Tetragonal Na2ZnSnSe4 from first principles

This crystal was modelled from Ag2ZnSnS4 (I-42m) by replacing Ag by Na, then replacing S by Se.

We optimised the atoms and lattice with plane-wave r2SCAN in our DFT code, keeping the symmetry. We then ran the hybrid HSE06 (VASP) and AM05+U (VASP; U = 7.5 eV on Zn d) on the result. For comparison we relaxed it with PBEsol (our DFT code).

Computing times, on virtual CPUs of a shared AMD EPYC server
Method | k-points | One run
r2SCAN (our DFT code) | 5×5×5 | 78 s on 1 CPU
PBEsol (our DFT code) | 5×5×5 | 54 s on 1 CPU
AM05+U (VASP) | 5×5×5 | not given
r2SCAN+D3(BJ) (VASP) | 5×5×5 | not given
TASK (VASP) | 5×5×5 | not given
N12-SX (VASP) | 3×3×3 | not given
HSE06 (VASP) | 3×3×3 | not given
One run is the wall time to compute the 8-atom cell from scratch, at fixed geometry with those k-points, plus any analysis of its bands, orbitals and charges, which differs between methods.

Property | Method and value
Band gap (eV) | r2SCAN gives 1.14, HSE06 gives 1.72, PBEsol gives 0.63, AM05+U gives 0.78
Formation energy (eV/atom) | r2SCAN gives −0.860, PBEsol gives −0.676
Volume per atom (Å³) | r2SCAN gives 28.56, PBEsol gives 28.23
Bulk modulus (GPa) | PBEsol gives 33
Harmonic-mean electron mass (m_e) | r2SCAN gives 0.207, PBEsol gives 0.158, AM05+U gives 0.186
Harmonic-mean hole mass (m_e) | r2SCAN gives 1.37, PBEsol gives 1.31, AM05+U gives 1.48
Shear modulus (GPa) | PBEsol gives 5

In r2SCAN the gap is indirect; the valence edge is mainly Se p. TASK in the program VASP disagrees on the harmonic-mean electron mass, giving 0.345 m_e.

At 0 K, r2SCAN finds no imaginary vibration at the zone centre.

The crystal is tetragonal, I-42m (No. 121), with a = 5.747 Å, c = 13.837 Å. Its sites are Se 8i (0.245, 0.245, 0.1072); Zn 2a (0, 0, 0); Na 4d (0, 1/2, 1/4); Sn 2b (0, 0, 1/2). Na has 4 Se at 2.83 Å; Zn has 4 Se at 2.48 Å; Sn has 4 Se at 2.55 Å.